Relaxed structures: CuBiSCl2

In CuBiSCl2, every Cu atom was replaced by Li or Ag. Each began in the structure of CuBiSCl2, and the atoms and the lattice relaxed within its symmetry.

CuBiSCl2 (Cmcm), relaxed in r2SCAN+D3(BJ) (VASP):
{"group": "Cmcm", "cell": {"a": 4.01, "b": 12.554, "c": 8.473}, "sites": [["Bi", "4c", 0, 0.2941, 0.25], ["Cl", "8f", 0, 0.3535, 0.5626], ["Cu", "4a", 0, 0, 0], ["S", "4c", 0, 0.0635, 0.75]]}

LiBiSCl2 (Cmcm), relaxed in PBE+D3(BJ) (GPAW):
{"group": "Cmcm", "cell": {"a": 3.872, "b": 12.191, "c": 9.053}, "sites": [["Bi", "4c", 0, 0.2923, 0.25], ["Cl", "8f", 0, 0.3588, 0.5542], ["Li", "4a", 0, 0, 0], ["S", "4c", 0, 0.0646, 0.75]]}

AgBiSCl2 (Cmcm), relaxed in r2SCAN+D3(BJ) (VASP):
{"group": "Cmcm", "cell": {"a": 3.987, "b": 13.619, "c": 8.722}, "sites": [["Ag", "4a", 0, 0, 0], ["Bi", "4c", 0, 0.2888, 0.25], ["Cl", "8f", 0, 0.3432, 0.5626], ["S", "4c", 0, 0.0809, 0.75]]}

AgBiSCl2 (Cmcm), relaxed in PBE+D3(BJ) (GPAW):
{"group": "Cmcm", "cell": {"a": 3.992, "b": 13.672, "c": 8.67}, "sites": [["Ag", "4a", 0, 0, 0], ["Bi", "4c", 0, 0.2868, 0.25], ["Cl", "8f", 0, 0.3422, 0.5643], ["S", "4c", 0, 0.0814, 0.75]]}
